Relaxed structures: YIr4Ge6

Films of YIr4Ge6 were cut with (001) or (100) faces. Each has the bulk's composition, and bare surfaces. Indices refer to the conventional cell of the ordered crystal (I-42m). The in-plane lattice was held at the bulk's, and all atoms relaxed.

The (001) surface of YIr4Ge6 (I-42m), 8.9 Å film, relaxed in r2SCAN:
22
Lattice="6.6049 0 0 0 6.6049 0 0 0 21.0152" pbc="T T F"
Ge 1.019 1.019 6.338
Ge 5.586 5.586 6.338
Ir 5.474 1.131 7.682
Ir 1.131 5.474 7.682
Ge 3.302 0 8.033
Ge 0 3.302 8.033
Y 3.302 3.302 8.117
Ir 1.329 1.329 8.958
Ir 5.276 5.276 8.958
Ge 5.603 1.001 10.095
Ge 1.001 5.603 10.095
Ge 2.301 2.301 10.92
Ge 4.304 4.304 10.92
Ir 4.632 1.973 12.057
Ir 1.973 4.632 12.057
Y 0 0 12.898
Ge 3.302 0 12.982
Ge 0 3.302 12.982
Ir 2.172 2.172 13.333
Ir 4.433 4.433 13.333
Ge 4.321 2.284 14.677
Ge 2.284 4.321 14.677

The (001) surface of YIr4Ge6 (I-42m), 8.9 Å film, relaxed in PBEsol:
22
Lattice="6.5757 0 0 0 6.5757 0 0 0 21.0152" pbc="T T F"
Ge 1.031 1.031 6.331
Ge 5.544 5.544 6.331
Ir 5.456 1.12 7.673
Ir 1.12 5.456 7.673
Ge 3.288 0 8.025
Ge 0 3.288 8.025
Y 3.288 3.288 8.166
Ir 1.316 1.316 8.96
Ir 5.259 5.259 8.96
Ge 5.563 1.012 10.088
Ge 1.012 5.563 10.088
Ge 2.276 2.276 10.927
Ge 4.3 4.3 10.927
Ir 4.604 1.971 12.056
Ir 1.971 4.604 12.056
Y 0 0 12.849
Ge 3.288 0 12.99
Ge 0 3.288 12.99
Ir 2.168 2.168 13.342
Ir 4.408 4.408 13.342
Ge 4.319 2.256 14.684
Ge 2.256 4.319 14.684

The (100) surface of YIr4Ge6 (I-42m), 9.9 Å film, relaxed in r2SCAN:
33
Lattice="6.6049 0 0 0 8.957 0 0 0 22.0189" pbc="T T F"
Ir 2.029 0.572 6.591
Ge 4.12 1.835 6.555
Ge 2.484 7.122 6.555
Ir 4.575 8.385 6.591
Ge 0 4.478 7.643
Ge 0 0 7.755
Y 3.302 4.478 7.793
Ge 2.162 1.753 8.73
Ge 4.443 7.204 8.73
Ir 4.51 0.771 8.99
Ir 2.095 8.186 8.99
Ir 1.229 3.741 9.778
Ir 5.375 5.216 9.778
Ge 5.505 2.72 9.893
Ge 1.1 6.237 9.893
Y 0 0 11.009
Ge 3.302 0 11.009
Ge 3.302 4.478 11.009
Ge 1.1 2.72 12.126
Ge 5.505 6.237 12.126
Ir 5.375 3.741 12.241
Ir 1.229 5.216 12.241
Ir 2.095 0.771 13.029
Ir 4.51 8.186 13.029
Ge 4.443 1.753 13.289
Ge 2.162 7.204 13.289
Y 3.302 4.478 14.226
Ge 0 0 14.264
Ge 0 4.478 14.376
Ir 4.575 0.572 15.428
Ir 2.029 8.385 15.428
Ge 2.484 1.835 15.464
Ge 4.12 7.122 15.464

The (100) surface of YIr4Ge6 (I-42m), 9.9 Å film, relaxed in PBEsol:
33
Lattice="6.5757 0 0 0 8.9446 0 0 0 22.0189" pbc="T T F"
Ir 2.062 0.605 6.626
Ge 4.179 1.849 6.594
Ge 2.397 7.096 6.594
Ir 4.514 8.339 6.626
Ge 0 4.472 7.63
Ge 0 0 7.715
Y 3.288 4.472 7.825
Ge 2.14 1.767 8.756
Ge 4.435 7.178 8.756
Ir 4.488 0.76 8.989
Ir 2.087 8.184 8.989
Ir 1.214 3.744 9.792
Ir 5.361 5.201 9.792
Ge 5.478 2.707 9.888
Ge 1.097 6.238 9.888
Y 0 0 11.009
Ge 3.288 0 11.009
Ge 3.288 4.472 11.009
Ge 1.097 2.707 12.131
Ge 5.478 6.238 12.131
Ir 5.361 3.744 12.227
Ir 1.214 5.201 12.227
Ir 2.087 0.76 13.03
Ir 4.488 8.184 13.03
Ge 4.435 1.767 13.263
Ge 2.14 7.178 13.263
Y 3.288 4.472 14.194
Ge 0 0 14.304
Ge 0 4.472 14.389
Ir 4.514 0.605 15.393
Ge 2.397 1.849 15.425
Ge 4.179 7.096 15.425
Ir 2.062 8.339 15.393
